Relaxed structures: Hf2ZrTiO8

In Hf2ZrTiO8 at 1.5 GPa, every Ti atom was replaced by Si or Ge. Each began in the structure of Hf2ZrTiO8, and the atoms and the lattice relaxed at 1.5 GPa within its symmetry.

Hf2ZrTiO8 (P-4m2), at 1.5 GPa, relaxed in PBE (Quantum ESPRESSO):
{"group": "P-4m2", "cell": {"a": 3.554, "c": 10.447}, "sites": [["Hf", "2e", 0, 0, 0.2458], ["O", "2g", 0, 0.5, 0.0859], ["O", "2g", 0, 0.5, 0.343], ["O", "2g", 0, 0.5, 0.5984], ["O", "2g", 0, 0.5, 0.8495], ["Ti", "1b", 0.5, 0.5, 0], ["Zr", "1c", 0.5, 0.5, 0.5]]}

Hf2ZrSiO8 (P-4m2), at 1.5 GPa, relaxed in PBE (Quantum ESPRESSO):
{"group": "P-4m2", "cell": {"a": 3.491, "c": 10.662}, "sites": [["Hf", "2e", 0, 0, 0.2462], ["O", "2g", 0, 0.5, 0.074], ["O", "2g", 0, 0.5, 0.3407], ["O", "2g", 0, 0.5, 0.5962], ["O", "2g", 0, 0.5, 0.8456], ["Si", "1b", 0.5, 0.5, 0], ["Zr", "1c", 0.5, 0.5, 0.5]]}

Hf2ZrGeO8 (P-4m2), at 1.5 GPa, relaxed in PBE (Quantum ESPRESSO):
{"group": "P-4m2", "cell": {"a": 3.54, "c": 10.649}, "sites": [["Ge", "1b", 0.5, 0.5, 0], ["Hf", "2e", 0, 0, 0.2487], ["O", "2g", 0, 0.5, 0.083], ["O", "2g", 0, 0.5, 0.3423], ["O", "2g", 0, 0.5, 0.5952], ["O", "2g", 0, 0.5, 0.8428], ["Zr", "1c", 0.5, 0.5, 0.5]]}
